Relaxed structures: Zr3IrRh2Zn3

One point defect at a time was put into Zr3IrRh2Zn3: Rh vacancy; N interstitial. The perfect cell has 27 atoms. Its lattice was held, and the atoms relaxed.

Zr3IrRh2Zn3 (P31m), relaxed in r2SCAN:
{"group": "P31m", "cell": {"a": 7.235, "c": 3.322}, "sites": [["Ir", "1a", 0, 0, 0.0006], ["Rh", "2b", "1/3", "2/3", 0.4997], ["Zn", "3c", 0, 0.7258, 0.5002], ["Zr", "3c", 0, 0.3929, 0.9998]]}

Zr3IrRh2Zn3 (P31m), relaxed in PBEsol:
{"group": "P31m", "cell": {"a": 7.253, "c": 3.223}, "sites": [["Ir", "1a", 0, 0, 0.9988], ["Rh", "2b", "1/3", "2/3", 0.5003], ["Zn", "3c", 0, 0.7214, 0.4996], ["Zr", "3c", 0, 0.3887, 0.0006]]}

A neutral Rh vacancy in Zr3IrRh2Zn3 (P31m), 27-atom cell, relaxed in r2SCAN:
{"group": "R3", "cell": {"a": 12.531, "c": 9.965}, "sites": [["Ir", "9b", 0.0001, 0.3369, 0.9998], ["Rh", "3a", 0, 0, 0.1577], ["Rh", "3a", 0, 0, 0.8422], ["Rh", "9b", 0.0011, 0.6705, 0.5001], ["Zn", "9b", 0.088, 0.2367, 0.5007], ["Zn", "9b", 0.0903, 0.5162, 0.8304], ["Zn", "9b", 0.0917, 0.517, 0.5019], ["Zr", "9b", 0.201, 0.1308, 0.3295], ["Zr", "9b", 0.2012, 0.7421, 0.6671], ["Zr", "9b", 0.2023, 0.131, 0.6704]]}

A neutral Rh vacancy in Zr3IrRh2Zn3 (P31m), 27-atom cell, relaxed in PBEsol:
{"group": "R3", "cell": {"a": 12.563, "c": 9.67}, "sites": [["Ir", "9b", 0.0003, 0.3366, 0.6665], ["Rh", "3a", 0, 0, 0.5079], ["Rh", "3a", 0, 0, 0.8251], ["Rh", "9b", 0.0011, 0.6695, 0.1667], ["Zn", "9b", 0.0901, 0.236, 0.1672], ["Zn", "9b", 0.0919, 0.5194, 0.4972], ["Zn", "9b", 0.0931, 0.5194, 0.1688], ["Zr", "9b", 0.2012, 0.1289, 0.9975], ["Zr", "9b", 0.2025, 0.1294, 0.3356], ["Zr", "9b", 0.2025, 0.7446, 0.334]]}

A neutral N interstitial in Zr3IrRh2Zn3 (P31m), 27-atom cell, relaxed in r2SCAN:
{"group": "R3", "cell": {"a": 12.531, "c": 9.965}, "sites": [["Ir", "9b", 0.003, 0.6759, 0.0022], ["N", "3a", 0, 0, 0.0034], ["Rh", "3a", 0, 0, 0.2093], ["Rh", "3a", 0, 0, 0.5033], ["Rh", "3a", 0, 0, 0.7983], ["Rh", "9b", 0, 0.3348, 0.5031], ["Zn", "9b", 0.0895, 0.5743, 0.1697], ["Zn", "9b", 0.0898, 0.5742, 0.4929], ["Zn", "9b", 0.0902, 0.85, 0.1786], ["Zr", "9b", 0.1942, 0.0665, 0.0023], ["Zr", "9b", 0.1991, 0.4547, 0.0075], ["Zr", "9b", 0.2002, 0.4575, 0.3321]]}

A neutral N interstitial in Zr3IrRh2Zn3 (P31m), 27-atom cell, relaxed in PBEsol:
{"group": "R3", "cell": {"a": 12.563, "c": 9.67}, "sites": [["Ir", "9b", 0.0029, 0.6757, 0.3343], ["N", "3a", 0, 0, 0.3353], ["Rh", "3a", 0, 0, 0.1289], ["Rh", "3a", 0, 0, 0.5424], ["Rh", "3a", 0, 0, 0.8353], ["Rh", "9b", 0.0001, 0.3342, 0.8352], ["Zn", "9b", 0.0913, 0.8529, 0.5114], ["Zn", "9b", 0.0914, 0.5724, 0.824], ["Zn", "9b", 0.0917, 0.5734, 0.5023], ["Zr", "9b", 0.194, 0.0683, 0.3346], ["Zr", "9b", 0.1999, 0.4534, 0.339], ["Zr", "9b", 0.2014, 0.4559, 0.665]]}
